Relaxed structures: Cu2ZnSnSe4

The amount of Pt in Cu2ZnSnSe4 was varied, by putting it in place of one Cu atom in cells of 32 and 16 atoms. In each cell the atoms and the lattice relaxed.

Pt substituting for Cu in Cu2ZnSnSe4 (I-42m), 12.5% Pt, relaxed in PBEsol (VASP):
{"group": "I-4", "cell": {"a": 8.011, "c": 22.862}, "sites": [["Cu", "2a", 0, 0, 0], ["Cu", "2b", 0, 0, 0.5], ["Cu", "2c", 0, 0.5, 0.25], ["Cu", "4e", 0, 0, 0.2497], ["Cu", "4f", 0, 0.5, 0.5023], ["Pt", "2d", 0, 0.5, 0.75], ["Se", "8g", 0.0087, 0.7492, 0.1929], ["Se", "8g", 0.01, 0.2486, 0.9423], ["Se", "8g", 0.0139, 0.2526, 0.4449], ["Se", "8g", 0.0141, 0.7554, 0.6916], ["Sn", "8g", 0.2455, 0.7505, 0.3763], ["Zn", "8g", 0.2448, 0.7492, 0.124]]}

Pt substituting for Cu in Cu2ZnSnSe4 (I-42m), 25% Pt, relaxed in PBEsol (VASP):
16
Lattice="-2.8245 2.8495 -5.7604 2.8245 -2.8495 -5.7604 -5.6275 -5.6778 0" pbc="T T T"
Cu -2.819 0.005 -8.615
Se -4.132 -4.233 -7.296
Se -1.466 -1.486 -7.348
Zn -2.845 -2.781 -5.778
Zn -2.793 2.792 -5.778
Sn -0.023 -5.625 -5.741
Sn 0.034 -0.063 -5.741
Se -7.073 -4.218 -4.212
Se -1.489 -4.1 -4.184
Se 1.5 -1.588 -4.184
Se -4.193 -1.449 -4.212
Pt -2.808 -5.683 -2.89
Cu -5.633 -2.834 -2.887
Cu -2.819 0.005 -2.897
Se -1.347 -1.353 -1.587
Se -4.31 -4.283 -1.535
